Crystal record: WMoP2Br2 (P-6m2)

WMoP2Br2 was derived from WMoP2I2 (P-6m2; itself made from WSe2 by substitution) by replacing I by Br.

VASP relaxed the cell in PBE+D3(BJ), with PBE PAW potentials (P, Br, Mo_sv, W_sv), a 450 eV cutoff, Gaussian smearing of 0.1 eV.

Computing times, on virtual CPUs of a shared server
Method | k-points | One run
PBE+D3(BJ) (VASP) | 14×14×3 | 99 s on 1 CPU
r2SCAN (VASP) | 14×14×3 | 6.5 min on 1 CPU
One run is the wall time to compute the 6-atom cell from scratch, at fixed geometry with those k-points, plus any analysis of its bands, orbitals and charges, which differs between methods.

A machine-learned potential finds that this structure, once disturbed, distorts and gains at least 189 meV per atom. The density of states is a broadened average over interpolated bands, and can be 20% or more from the value at the Fermi level itself. The formation energy's elemental references include the Br2 molecule and orthorhombic P.

Property | PBE+D3(BJ)
Formation energy (eV/atom) | −0.022
Volume per atom (Å³) | 17.96
Density of states at E_F (states/eV per atom) | 0.92

It has no band gap in PBE+D3(BJ).

data_WMoP2Br2
_symmetry_space_group_name_H-M 'P-6m2'
_symmetry_Int_Tables_number 187
_cell_length_a 3.196
_cell_length_b 3.196
_cell_length_c 12.18
_cell_angle_alpha 90
_cell_angle_beta 90
_cell_angle_gamma 120
loop_
_atom_site_label
_atom_site_fract_x
_atom_site_fract_y
_atom_site_fract_z
P1 0.3333 0.6667 0.3682
Mo1 0.3333 0.6667 0
Br1 0.6667 0.3333 0.1538
W1 0.6667 0.3333 0.5